Relaxed structures: In2GaAl2As5

Films of In2GaAl2As5 with (11-20) faces were cut to different thicknesses. Each has the bulk's composition, and bare surfaces. Indices refer to the conventional cell of the ordered crystal (R3m). The in-plane lattice was held at the bulk's, and all atoms relaxed.

In2GaAl2As5 (R3m), relaxed in PBEsol (VASP):
{"group": "R3m", "cell": {"a": 4.128, "c": 50.662}, "sites": [["Al", "3a", 0, 0, 0.0016], ["Al", "3a", 0, 0, 0.2002], ["As", "3a", 0, 0, 0.1519], ["As", "3a", 0, 0, 0.3499], ["As", "3a", 0, 0, 0.5484], ["As", "3a", 0, 0, 0.7471], ["As", "3a", 0, 0, 0.9533], ["Ga", "3a", 0, 0, 0.3985], ["In", "3a", 0, 0, 0.6003], ["In", "3a", 0, 0, 0.799]]}

The (11-20) surface of In2GaAl2As5 (R3m), 4.1 Å film, relaxed in PBEsol (VASP):
20
Lattice="17.0547 0.0001 0 -0.9989 7.0789 0 0 0 15.0639" pbc="T T F"
As 8.758 2.643 6.121
As 1.726 3.974 6.12
As 15.928 1.189 6.344
As 12.004 5.553 6.331
As 4.941 6.938 6.309
Al 6.688 1.997 7.246
Al -0.35 3.331 7.235
Ga 13.777 0.578 7.295
In 9.668 4.811 7.268
In 2.626 6.151 7.253
In 10.167 1.272 7.795
In 3.125 2.612 7.81
Ga 13.278 4.117 7.769
Al 6.189 5.537 7.818
Al -0.85 6.87 7.829
As 12.503 2.014 8.733
As 15.429 4.728 8.72
As 5.44 3.399 8.755
As 2.225 0.434 8.943
As 8.259 6.182 8.943

The (11-20) surface of In2GaAl2As5 (R3m), 6.2 Å film, relaxed in PBEsol (VASP):
30
Lattice="17.0547 0.0001 0 -0.9989 7.0789 0 0 0 17.1277" pbc="T T F"
As 8.934 2.398 6.139
As 1.886 3.774 6.141
As 12.246 5.356 6.334
As 5.133 6.752 6.33
As 16.04 1.074 6.35
In 9.72 4.797 6.789
In 2.62 6.188 6.792
Ga 13.75 0.578 6.981
Al 6.679 1.975 6.951
Al -0.372 3.36 6.955
Al 16.802 0.197 8.564
As 2.21 0.446 8.564
In 9.813 1.624 8.564
As 12.47 1.986 8.564
In 2.779 3.01 8.564
As 5.443 3.39 8.564
Ga 12.965 4.465 8.564
As 15.452 4.775 8.564
Al 5.838 5.892 8.564
As 8.307 6.124 8.564
Ga 13.75 0.578 10.147
Al 6.679 1.975 10.177
Al -0.372 3.36 10.173
In 9.72 4.797 10.339
In 2.62 6.188 10.336
As 16.04 1.074 10.778
As 12.246 5.356 10.794
As 5.133 6.752 10.798
As 8.934 2.398 10.989
As 1.886 3.774 10.987

The (11-20) surface of In2GaAl2As5 (R3m), 8.3 Å film, relaxed in PBEsol (VASP):
40
Lattice="17.0547 0.0001 0 -0.9989 7.0789 0 0 0 19.1916" pbc="T T F"
As 8.932 2.421 6.049
As 1.84 3.8 6.056
As 5.135 6.748 6.335
As 16.066 1.064 6.37
As 12.228 5.361 6.362
In 9.734 4.745 6.924
In 2.655 6.124 6.912
Al 6.756 1.929 7.047
Ga 13.819 0.532 7.116
Al -0.332 3.319 7.073
In 9.938 1.534 8.335
In 2.883 2.918 8.328
Al 16.899 0.107 8.483
Ga 13.012 4.383 8.489
Al 5.891 5.803 8.478
As 2.284 0.395 8.649
As 12.544 1.928 8.637
As 5.495 3.327 8.612
As 15.471 4.721 8.639
As 8.335 6.091 8.648
As 8.835 2.551 10.543
As 1.785 3.935 10.542
As 15.971 1.182 10.552
As 12.045 5.468 10.554
As 4.995 6.866 10.58
Ga 13.512 0.843 10.703
Al 6.39 2.263 10.714
Al 16.399 3.647 10.708
In 9.438 5.073 10.856
In 2.383 6.457 10.864
Ga 13.32 4.071 12.075
Al 6.256 5.469 12.145
Al -0.831 6.859 12.119
In 10.234 1.205 12.267
In 3.154 2.584 12.28
As 12.728 1.822 12.83
As 15.567 4.604 12.821
As 5.634 3.209 12.857
As 2.339 0.26 13.136
As 8.432 5.96 13.143
